Li3Bi2Br9 (P-3m1)

Li3Bi2Br9 was built from Cs3Bi2Br9 (P-3m1) by replacing Cs by Na, then replacing Na by Li.

Method
Structure relaxed by rVV10 in our DFT code. Also run on that structure: the hybrid HSEsol (our DFT code) and r2SCAN+rVV10 (VASP). Relaxed separately: LDA (VASP).

Computing times, on virtual CPUs of a shared Intel Xeon (Granite Rapids) server
Method | k-points | One run
rVV10 (our DFT code) | 4×4×3 | 79 s on 1 CPU
LDA (VASP) | 4×4×3 | not given
r2SCAN+rVV10 (VASP) | 4×4×3 | not given
HSEsol (our DFT code) | 2×2×1 | 84 s on 1 CPU
One run is the wall time to compute the 14-atom cell from scratch, at fixed geometry with those k-points, plus any analysis of its bands, orbitals and charges, which differs between methods.

A machine-learned potential finds that this structure, once disturbed, distorts and gains at least 168 meV per atom. The HSEsol k-mesh misses a band edge, which was reached by a step of 0.18 eV along the rVV10 bands. Spin-orbit coupling is left out of the properties listed below, though the crystal holds Bi. The formation energy's elemental references include the Br2 molecule. In rVV10, the conduction edge lies off the points of symmetry and was only roughly located, which at times puts the electron mass 10% or more off. The geometry comes from the rVV10 functional, which tends to make lattice constants too large, by up to about 3%. A review of the runs doubts the band gap from HSEsol (our DFT code), as the step to a band edge, which was taken from another method's bands, may not hold here.

Structure
The crystal is trigonal, P-3m1 (No. 164), with a = 7.654 Å, c = 10.439 Å. Its sites are Br 6i (0.3332, 0.1666, 0.3531), 3e (0, 1/2, 0); Li 2d (2/3, 1/3, 0.4924), 1a (0, 0, 0); Bi 2d (2/3, 1/3, 0.1869).

Properties
Property | Method and value
Band gap (eV) | rVV10 gives 2.25, HSEsol gives 2.92, r2SCAN+rVV10 gives 2.63, LDA gives 2.11
Formation energy (eV/atom) | rVV10 gives −1.095, LDA gives −1.121
Volume per atom (Å³) | rVV10 gives 37.83, LDA gives 34.87
Harmonic-mean electron mass (m_e) | rVV10 gives 0.406, LDA gives 0.367
Harmonic-mean hole mass (m_e) | rVV10 gives 0.80, LDA gives 0.68
Highest TO phonon at Γ (cm⁻¹) | rVV10 gives 293, LDA gives 310

In rVV10 the gap is indirect; the valence edge is mainly Br p; the conduction edge is mainly Bi p and Br p.

Stability
At 0 K, rVV10 finds it unstable, with imaginary vibration at the zone centre (down to 173i cm⁻¹).